Orthorhombic SrLi2Ni from first principles

SrLi2Ni was modelled from SrMg2Pd (Cmcm) by replacing Mg by Li, then replacing Pd by Ni.

How was it computed?
r2SCAN: meta-GGA DFT, gave the structure
HSE06: hybrid DFT, relaxed for itself
PBEsol: plane-wave DFT, relaxed for itself

Computing times, on virtual CPUs of a shared AMD EPYC server
Method | k-points | One run
r2SCAN | 10×10×5 | 94 s on 1 CPU
PBEsol | 10×10×5 | 51 s on 1 CPU
r2SCAN (second run) | 10×10×5 | 52 s on 1 CPU
HSE06 | 8×8×4 | 66 s on 6 CPUs
One run is the wall time to compute the 8-atom cell from scratch, at fixed geometry with those k-points, plus any analysis of its bands, orbitals and charges, which differs between methods.

The properties listed below are for a state with no moment on Ni. HSE06 tends to make a metal's bands too wide and its moments too large, so a GGA is often nearer to measurement. The density of states is a broadened average over interpolated bands, and can be 20% or more from the value at the Fermi level itself.

Where are the atoms?
The crystal is orthorhombic (Cmcm). Its primitive cell in extended XYZ format, in Å:
8
Lattice="2.0778 -5.3908 0 2.0778 5.3908 0 0 0 7.9982" pbc="T T T"
Li 2.078 -1.926 0.514
Li 2.078 1.926 7.484
Li 2.078 1.926 4.513
Li 2.078 -1.926 3.485
Sr 2.078 -4.829 2
Sr 2.078 4.829 5.999
Ni 2.078 2.88 2
Ni 2.078 -2.88 5.999

What does the calculation predict?
Property | Method and value
Formation energy (eV/atom) | r2SCAN gives 0.118, HSE06 gives 0.073, PBEsol gives 0.093
Volume per atom (Å³) | r2SCAN gives 22.40, HSE06 gives 22.62, PBEsol gives 21.51
Bulk modulus (GPa) | r2SCAN gives 26, HSE06 gives 25, PBEsol gives 27
Density of states at E_F (states/eV per atom) | r2SCAN gives 0.40, HSE06 gives 0.33, PBEsol gives 0.43
Shear modulus (GPa) | r2SCAN gives 14, HSE06 gives 14, PBEsol gives 15
Debye temperature from elasticity (K) | r2SCAN gives 258, HSE06 gives 258, PBEsol gives 261

It has no band gap in r2SCAN. It has none in HSE06 either.

What is known of its stability?
At 0 K, PBEsol finds no imaginary vibration at the zone centre. In r2SCAN it is unstable against its elements.